Relaxed structures: Hf2RuNiSi2

Hydrostatic pressure was applied to Hf2RuNiSi2. The atoms and the lattice relaxed at each pressure.

Hf2RuNiSi2 (R-3m), at 1.5 GPa, relaxed in LDA (VASP):
{"group": "R-3m", "cell": {"a": 3.912, "c": 22.332}, "sites": [["Hf", "6c", 0, 0, 0.3859], ["Ni", "3b", 0, 0, 0.5], ["Ru", "3a", 0, 0, 0], ["Si", "6c", 0, 0, 0.1297]]}

Hf2RuNiSi2 (R-3m), at 3 GPa, relaxed in LDA (VASP):
{"group": "R-3m", "cell": {"a": 3.899, "c": 22.279}, "sites": [["Hf", "6c", 0, 0, 0.3861], ["Ni", "3b", 0, 0, 0.5], ["Ru", "3a", 0, 0, 0], ["Si", "6c", 0, 0, 0.1298]]}

Hf2RuNiSi2 (R-3m), at 6 GPa, relaxed in LDA (VASP):
{"group": "R-3m", "cell": {"a": 3.874, "c": 22.182}, "sites": [["Hf", "6c", 0, 0, 0.3863], ["Ni", "3b", 0, 0, 0.5], ["Ru", "3a", 0, 0, 0], ["Si", "6c", 0, 0, 0.13]]}
